Relaxed structures: W6MoN7

Biaxial strain was applied to W6MoN7 in the (11-20) plane. Positive strain is tensile. The atoms and the rest of the lattice relaxed, so that the only stress is the imposed one.

W6MoN7 (P-6m2), relaxed in PBEsol:
{"group": "P-6m2", "cell": {"a": 2.843, "c": 20.091}, "sites": [["Mo", "1b", 0, 0, 0.5], ["N", "1e", "2/3", "1/3", 0], ["N", "2i", "2/3", "1/3", 0.1437], ["N", "2i", "2/3", "1/3", 0.2864], ["N", "2i", "2/3", "1/3", 0.426], ["W", "2g", 0, 0, 0.0716], ["W", "2g", 0, 0, 0.2148], ["W", "2g", 0, 0, 0.3577]]}

W6MoN7 (P-6m2), +1% biaxial strain in the (11-20) plane, relaxed in PBEsol:
{"group": "Amm2", "cell": {"a": 20.292, "b": 2.823, "c": 4.973}, "sites": [["Mo", "2b", 0.5, 0, 0.9998], ["N", "2a", 0, 0, 0.333], ["N", "4c", 0.1438, 0, 0.333], ["N", "4c", 0.2863, 0, 0.3332], ["N", "4c", 0.4255, 0, 0.3326], ["W", "4c", 0.0716, 0, 0.0005], ["W", "4c", 0.2148, 0, 0.0005], ["W", "4c", 0.3576, 0, 0.0004]]}

W6MoN7 (P-6m2), +1% biaxial strain in the (11-20) plane, relaxed in r2SCAN:
{"group": "Amm2", "cell": {"a": 20.431, "b": 2.833, "c": 4.989}, "sites": [["Mo", "2b", 0.5, 0, 0.9993], ["N", "2a", 0, 0, 0.3328], ["N", "4c", 0.1438, 0, 0.333], ["N", "4c", 0.286, 0, 0.3334], ["N", "4c", 0.4242, 0, 0.3327], ["W", "4c", 0.0715, 0, 0.0004], ["W", "4c", 0.2145, 0, 0.0006], ["W", "4c", 0.3571, 0, 0.0005]]}

W6MoN7 (P-6m2), +2% biaxial strain in the (11-20) plane, relaxed in PBEsol:
{"group": "Amm2", "cell": {"a": 20.493, "b": 2.805, "c": 5.023}, "sites": [["Mo", "2b", 0.5, 0, 0.9981], ["N", "2a", 0, 0, 0.3322], ["N", "4c", 0.1439, 0, 0.3329], ["N", "4c", 0.2862, 0, 0.3337], ["N", "4c", 0.4249, 0, 0.3319], ["W", "4c", 0.0716, 0, 0.0005], ["W", "4c", 0.2147, 0, 0.0013], ["W", "4c", 0.3574, 0, 0.0012]]}

W6MoN7 (P-6m2), +2% biaxial strain in the (11-20) plane, relaxed in r2SCAN:
{"group": "Amm2", "cell": {"a": 20.633, "b": 2.816, "c": 5.039}, "sites": [["Mo", "2b", 0.5, 0, 0.9969], ["N", "2a", 0, 0, 0.3313], ["N", "4c", 0.1441, 0, 0.333], ["N", "4c", 0.2858, 0, 0.3343], ["N", "4c", 0.4232, 0, 0.3322], ["W", "4c", 0.0714, 0, 0.0001], ["W", "4c", 0.2144, 0, 0.0015], ["W", "4c", 0.3568, 0, 0.0014]]}

W6MoN7 (P-6m2), +3% biaxial strain in the (11-20) plane, relaxed in PBEsol:
{"group": "Amm2", "cell": {"a": 20.693, "b": 2.792, "c": 5.072}, "sites": [["Mo", "2b", 0.5, 0, 0.9084], ["N", "2a", 0, 0, 0.3247], ["N", "4c", 0.1451, 0, 0.3378], ["N", "4c", 0.2846, 0, 0.3468], ["N", "4c", 0.4179, 0, 0.3412], ["W", "4c", 0.071, 0, 0.9958], ["W", "4c", 0.2134, 0, 0.0107], ["W", "4c", 0.3548, 0, 0.0178]]}

W6MoN7 (P-6m2), +3% biaxial strain in the (11-20) plane, relaxed in r2SCAN:
{"group": "Amm2", "cell": {"a": 20.835, "b": 2.802, "c": 5.088}, "sites": [["Mo", "2b", 0.5, 0, 0.8857], ["N", "2a", 0, 0, 0.323], ["N", "4c", 0.1449, 0, 0.3394], ["N", "4c", 0.2831, 0, 0.3497], ["N", "4c", 0.414, 0, 0.3459], ["W", "4c", 0.0706, 0, 0.9942], ["W", "4c", 0.2122, 0, 0.0126], ["W", "4c", 0.3523, 0, 0.0205]]}

W6MoN7 (P-6m2), +3% biaxial strain in the (11-20) plane, other dimensions held, relaxed in PBEsol:
{"group": "Amm2", "cell": {"a": 20.693, "b": 2.843, "c": 5.072}, "sites": [["Mo", "2b", 0.5, 0, 0.9838], ["N", "2a", 0, 0, 0.3324], ["N", "4c", 0.1444, 0, 0.3341], ["N", "4c", 0.2857, 0, 0.336], ["N", "4c", 0.423, 0, 0.3323], ["W", "4c", 0.0714, 0, 0.0002], ["W", "4c", 0.2145, 0, 0.0023], ["W", "4c", 0.3569, 0, 0.0036]]}
